Relaxed structures: NbS

In NbS, one Nb atom in 18 was replaced by Sc, Mn or Cu. All runs used one cell of 36 atoms, in which the atoms and the lattice relaxed.

Sc substituting for Nb in NbS (P3m1), 1 in 18, relaxed in r2SCAN:
{"group": "R3m", "cell": {"a": 9.925, "c": 19.891}, "sites": [["Nb", "3a", 0, 0, 0.167], ["Nb", "3a", 0, 0, 0.3331], ["Nb", "3a", 0, 0, 0.4996], ["Nb", "3a", 0, 0, 0.6669], ["Nb", "3a", 0, 0, 0.8332], ["Nb", "18c", 0.001, 0.334, 0.1667], ["Nb", "18c", 0.0033, 0.3333, 0.3334], ["S", "9b", 0.2211, 0.1105, 0.5827], ["S", "9b", 0.2213, 0.4426, 0.5837], ["S", "9b", 0.2215, 0.4429, 0.7502], ["S", "9b", 0.2219, 0.4437, 0.9165], ["S", "9b", 0.2221, 0.4442, 0.0828], ["S", "9b", 0.2222, 0.1111, 0.7508], ["Sc", "3a", 0, 0, 0]]}

Sc substituting for Nb in NbS (P3m1), 1 in 18, relaxed in PBEsol:
{"group": "R3m", "cell": {"a": 9.819, "c": 19.721}, "sites": [["Nb", "3a", 0, 0, 0.167], ["Nb", "3a", 0, 0, 0.333], ["Nb", "3a", 0, 0, 0.4996], ["Nb", "3a", 0, 0, 0.6668], ["Nb", "3a", 0, 0, 0.8332], ["Nb", "18c", 0.0009, 0.3339, 0.1667], ["Nb", "18c", 0.0033, 0.3335, 0.3334], ["S", "9b", 0.2212, 0.1106, 0.5827], ["S", "9b", 0.2214, 0.4428, 0.5837], ["S", "9b", 0.2216, 0.4432, 0.7501], ["S", "9b", 0.2218, 0.4436, 0.9165], ["S", "9b", 0.222, 0.111, 0.7507], ["S", "9b", 0.2221, 0.4442, 0.0828], ["Sc", "3a", 0, 0, 0]]}

Mn substituting for Nb in NbS (P3m1), 1 in 18, spin-polarized, relaxed in r2SCAN:
{"group": "R3m", "cell": {"a": 9.904, "c": 19.889}, "sites": [["Mn", "3a", 0, 0, 0.9998], ["Nb", "3a", 0, 0, 0.1673], ["Nb", "3a", 0, 0, 0.3327], ["Nb", "3a", 0, 0, 0.4994], ["Nb", "3a", 0, 0, 0.6669], ["Nb", "3a", 0, 0, 0.8335], ["Nb", "18c", 0, 0.3371, 0], ["Nb", "18c", 0.0002, 0.3328, 0.5001], ["S", "9b", 0.2209, 0.1105, 0.5825], ["S", "9b", 0.2214, 0.1107, 0.0837], ["S", "9b", 0.2216, 0.4431, 0.9167], ["S", "9b", 0.2219, 0.111, 0.9169], ["S", "9b", 0.222, 0.444, 0.0827], ["S", "9b", 0.222, 0.111, 0.7507]]}

Mn substituting for Nb in NbS (P3m1), 1 in 18, spin-polarized, relaxed in PBEsol:
{"group": "R3m", "cell": {"a": 9.783, "c": 19.698}, "sites": [["Mn", "3a", 0, 0, 0.9994], ["Nb", "3a", 0, 0, 0.1672], ["Nb", "3a", 0, 0, 0.3328], ["Nb", "3a", 0, 0, 0.4995], ["Nb", "3a", 0, 0, 0.6668], ["Nb", "3a", 0, 0, 0.8336], ["Nb", "18c", 0.0007, 0.3337, 0.5001], ["Nb", "18c", 0.0026, 0.3336, 0.3334], ["S", "9b", 0.2189, 0.1095, 0.083], ["S", "9b", 0.2195, 0.1097, 0.9175], ["S", "9b", 0.2214, 0.1107, 0.5826], ["S", "9b", 0.2215, 0.443, 0.9168], ["S", "9b", 0.2219, 0.4438, 0.0829], ["S", "9b", 0.222, 0.111, 0.7504]]}

Cu substituting for Nb in NbS (P3m1), 1 in 18, relaxed in r2SCAN:
{"group": "R3m", "cell": {"a": 9.898, "c": 19.906}, "sites": [["Cu", "3a", 0, 0, 0.9914], ["Nb", "3a", 0, 0, 0.1679], ["Nb", "3a", 0, 0, 0.3327], ["Nb", "3a", 0, 0, 0.4992], ["Nb", "3a", 0, 0, 0.6669], ["Nb", "3a", 0, 0, 0.8341], ["Nb", "18c", 0.0003, 0.334, 0.1669], ["Nb", "18c", 0.0055, 0.3338, 0.3338], ["S", "9b", 0.2197, 0.1099, 0.0844], ["S", "9b", 0.2207, 0.1103, 0.5823], ["S", "9b", 0.2212, 0.4425, 0.9173], ["S", "9b", 0.2214, 0.1107, 0.7511], ["S", "9b", 0.2217, 0.4434, 0.5834], ["S", "9b", 0.2218, 0.4437, 0.0827]]}

Cu substituting for Nb in NbS (P3m1), 1 in 18, relaxed in PBEsol:
{"group": "R3m", "cell": {"a": 9.784, "c": 19.753}, "sites": [["Cu", "3a", 0, 0, 0.9908], ["Nb", "3a", 0, 0, 0.1682], ["Nb", "3a", 0, 0, 0.3329], ["Nb", "3a", 0, 0, 0.4992], ["Nb", "3a", 0, 0, 0.6669], ["Nb", "3a", 0, 0, 0.834], ["Nb", "18c", 0.0001, 0.3337, 0.1669], ["Nb", "18c", 0.0049, 0.3341, 0.3338], ["S", "9b", 0.2184, 0.1092, 0.0841], ["S", "9b", 0.2208, 0.1104, 0.5823], ["S", "9b", 0.2212, 0.4424, 0.9174], ["S", "9b", 0.2216, 0.1108, 0.7511], ["S", "9b", 0.2218, 0.4436, 0.0828], ["S", "9b", 0.2218, 0.4436, 0.5834]]}

Cu substituting for Nb in NbS (P3m1), 1 in 18, relaxed in HSE06:
{"group": "R3m", "cell": {"a": 9.814, "c": 19.784}, "sites": [["Cu", "3a", 0, 0, 0.9994], ["Nb", "3a", 0, 0, 0.1678], ["Nb", "3a", 0, 0, 0.3323], ["Nb", "3a", 0, 0, 0.4987], ["Nb", "3a", 0, 0, 0.6667], ["Nb", "3a", 0, 0, 0.8339], ["Nb", "18c", 0.0006, 0.3325, 0.5001], ["Nb", "18c", 0.006, 0.3339, 0.3334], ["S", "9b", 0.2202, 0.1101, 0.582], ["S", "9b", 0.2211, 0.1106, 0.0847], ["S", "9b", 0.2212, 0.4423, 0.917], ["S", "9b", 0.2217, 0.1108, 0.751], ["S", "9b", 0.2218, 0.4437, 0.0823], ["S", "9b", 0.2222, 0.4443, 0.583]]}
